Relaxed structures: LaInAl

Films of LaInAl with (11-20) faces were cut to different thicknesses. Each has the bulk's composition, and bare surfaces. The in-plane lattice was held at the bulk's, and all atoms relaxed.

The (11-20) surface of LaInAl (P-6m2), 4.8 Å film, relaxed in PBEsol (VASP):
6
Lattice="3.8549 0 0 0 8.2466 0 0 0 15.3806" pbc="T T F"
In 1.927 1.38 6.267
La 0 4.148 6.622
Al 1.927 6.841 6.599
La 0 0.025 8.759
Al 1.927 2.718 8.782
In 1.927 5.504 9.113

The (11-20) surface of LaInAl (P-6m2), 7.1 Å film, relaxed in PBEsol (VASP):
9
Lattice="3.8549 0 0 0 8.2466 0 0 0 17.7611" pbc="T T F"
In 1.927 1.393 6.357
Al 1.927 6.825 6.448
La 0 4.142 6.492
La 0 0.019 8.881
Al 1.927 2.754 8.881
In 1.927 5.494 8.881
La 0 4.142 11.27
Al 1.927 6.825 11.313
In 1.927 1.393 11.404

The (11-20) surface of LaInAl (P-6m2), 9.5 Å film, relaxed in PBEsol (VASP):
12
Lattice="3.8549 0 0 0 8.2466 0 0 0 20.1417" pbc="T T F"
In 1.927 1.388 6.302
La 0 4.14 6.491
Al 1.927 6.811 6.452
La 0 0.016 8.826
Al 1.927 2.758 8.831
In 1.927 5.503 8.91
In 1.927 1.38 11.231
La 0 4.14 11.316
Al 1.927 6.881 11.311
La 0 0.017 13.65
Al 1.927 2.687 13.69
In 1.927 5.512 13.84

The (11-20) surface of LaInAl (P-6m2), 11.9 Å film, relaxed in PBEsol (VASP):
15
Lattice="3.8549 0 0 0 8.2466 0 0 0 22.5222" pbc="T T F"
In 1.927 1.383 6.299
Al 1.927 6.812 6.431
La 0 4.141 6.483
La 0 0.02 8.835
Al 1.927 2.744 8.82
In 1.927 5.502 8.879
In 1.927 1.391 11.261
La 0 4.124 11.261
Al 1.927 6.885 11.261
In 1.927 5.502 13.643
La 0 0.02 13.687
Al 1.927 2.744 13.702
La 0 4.141 16.039
Al 1.927 6.812 16.091
In 1.927 1.383 16.223
